Monoclinic Na2CrFeF6 from first principles

The starting structure is that of NaFeF3 (Cmcm), with 1/2 of the Fe replaced by Cr in one ordered arrangement.

Method
PBE: plane-wave DFT, gave the structure
CHGNet 0.3.0: machine-learned potential, relaxed for itself
r2SCAN: meta-GGA DFT, at the PBE geometry

Computing times, on virtual CPUs of a shared Intel Xeon (Granite Rapids) server
Method | k-points | One run
PBE | 10×10×4 | 3.2 min on 2 CPUs
r2SCAN | 10×10×4 | 2.8 min on 2 CPUs
CHGNet 0.3.0 | n/a | under 1 s on 1 CPU
One run is the wall time to compute the 10-atom cell from scratch, at fixed geometry with those k-points, plus any analysis of its bands, orbitals and charges, which differs between methods.

A machine-learned potential finds that this structure, once disturbed, distorts and gains at least 12 meV per atom. PBE often misses the gap of magnetic compounds like this one. The density of states is a broadened average over interpolated bands, and can be 20% or more from the value at the Fermi level itself. Bulk Na2CrFeF6 was computed with parallel spins. At its relaxed geometry under PBE, the lower of two antiparallel starts ends within 15 meV per magnetic atom, so the true order is left open.

Structure
The crystal is monoclinic (C2/m). Its primitive cell in extended XYZ format, in Å:
10
Lattice="-1.6054 -5.1823 0.001 1.6054 -5.1823 0.001 0 0.1683 7.4962" pbc="T T T"
F 0 -0.727 5.542
F 0 -9.469 1.956
F 0 -6.402 3.278
F 0 -3.794 4.22
F 0 -6.536 0.372
F 0 -3.66 7.126
Na 0 -7.615 5.695
Na 0 -2.581 1.803
Cr 0 0.084 3.748
Fe 0 0 0

Properties
Property | PBE | CHGNet 0.3.0 | r2SCAN
Formation energy (eV/atom) | −2.300 | n/a | n/a
Spin moment per atom (μB) | 0.75 | n/a | 0.77
Volume per atom (Å³) | 12.47 | 12.44 | n/a
Density of states at E_F (states/eV per atom) | 0.44 | n/a | 0.32
Highest phonon at Γ (cm⁻¹) | 464 | 392 | n/a

It has no band gap in PBE, and the states at the Fermi level are mainly Fe d and Cr d.

Stability
At 0 K, PBE finds it unstable, with imaginary vibration at the zone centre (down to 262i cm⁻¹).